Relaxed structures: ScNi4As2

One point defect at a time was put into ScNi4As2: Ni vacancy; As vacancy. The perfect cell has 28 atoms. Its lattice was held, and the atoms relaxed.

A neutral Ni vacancy in ScNi4As2 (P42/mnm), 28-atom cell, relaxed in r2SCAN:
27
Lattice="0 0 7.4172 7.0459 0 3.7086 0 7.0459 3.7086" pbc="T T T"
Ni 2.41 0.619 1.833
Ni 0.634 2.447 1.858
Ni 4.154 1.075 3.709
As 2.009 1.974 3.709
Ni 1.112 4.14 3.709
Sc 3.535 3.518 5.549
Ni 2.41 0.619 5.584
As 5.52 1.539 5.564
Ni 0.634 2.447 5.559
As 1.53 5.454 5.596
Sc 0.054 0.001 7.417
Ni 4.13 1.093 7.417
As 1.961 2.107 7.417
Ni 5.962 2.91 7.417
As 5.03 5.076 7.417
Ni 2.853 5.939 7.417
Sc 0.011 7.033 7.417
Ni 6.419 4.614 9.248
As 1.53 5.454 9.238
As 5.52 1.539 9.27
Sc 3.535 3.518 9.285
Ni 4.596 6.425 9.281
Ni 5.973 2.893 11.126
As 5.087 5.048 11.126
Ni 2.885 5.964 11.126
Ni 6.419 4.614 13.004
Ni 4.596 6.425 12.971

A neutral Ni vacancy in ScNi4As2 (P42/mnm), 28-atom cell, relaxed in PBEsol:
27
Lattice="0 0 7.4131 6.9959 0 3.7066 0 6.9959 3.7066" pbc="T T T"
Ni 2.393 0.62 1.827
Ni 0.639 2.439 1.863
Ni 4.136 1.064 3.707
As 1.998 1.959 3.707
Ni 1.095 4.121 3.707
Sc 3.518 3.488 5.54
Ni 2.393 0.62 5.586
As 5.485 1.524 5.561
Ni 0.639 2.439 5.55
As 1.518 5.405 5.603
Sc 0.057 0 7.413
Ni 4.1 1.088 7.413
As 1.943 2.117 7.413
Ni 5.919 2.881 7.413
As 4.994 5.039 7.413
Ni 2.83 5.902 7.413
Sc 0.006 6.988 7.413
Ni 6.363 4.58 9.245
As 1.518 5.405 9.223
As 5.485 1.524 9.265
Sc 3.518 3.488 9.286
Ni 4.556 6.372 9.278
Ni 5.952 2.865 11.12
As 5.043 5.009 11.12
Ni 2.851 5.924 11.12
Ni 6.363 4.58 12.994
Ni 4.556 6.372 12.961

A neutral As vacancy in ScNi4As2 (P42/mnm), 28-atom cell, relaxed in r2SCAN:
{"group": "Imm2", "cell": {"a": 7.417, "b": 9.964, "c": 9.964}, "sites": [["As", "2a", 0, 0, 0.7306], ["As", "2b", 0, 0.5, 0.2111], ["As", "2b", 0, 0.5, 0.7795], ["As", "8e", 0.2464, 0.282, 0.4987], ["Ni", "4d", 0, 0.1973, 0.3665], ["Ni", "4d", 0, 0.2064, 0.6236], ["Ni", "4d", 0, 0.2764, 0.1299], ["Ni", "4d", 0, 0.2802, 0.8718], ["Ni", "8e", 0.2469, 0.3707, 0.2821], ["Ni", "8e", 0.2479, 0.1264, 0.2172], ["Sc", "2a", 0, 0, 0.0512], ["Sc", "2b", 0, 0.5, 0.4956], ["Sc", "4c", 0.2399, 0, 0.4865]]}

A neutral As vacancy in ScNi4As2 (P42/mnm), 28-atom cell, relaxed in PBEsol:
{"group": "Imm2", "cell": {"a": 7.413, "b": 9.894, "c": 9.894}, "sites": [["As", "2a", 0, 0, 0.2704], ["As", "2b", 0, 0.5, 0.2205], ["As", "2b", 0, 0.5, 0.7892], ["As", "8e", 0.2467, 0.2822, 0.5008], ["Ni", "4d", 0, 0.2003, 0.6324], ["Ni", "4d", 0, 0.2093, 0.3753], ["Ni", "4d", 0, 0.2765, 0.8706], ["Ni", "4d", 0, 0.2799, 0.1279], ["Ni", "8e", 0.2465, 0.1259, 0.7817], ["Ni", "8e", 0.2467, 0.371, 0.7183], ["Sc", "2a", 0, 0, 0.9586], ["Sc", "2b", 0, 0.5, 0.5045], ["Sc", "4c", 0.2409, 0, 0.5119]]}
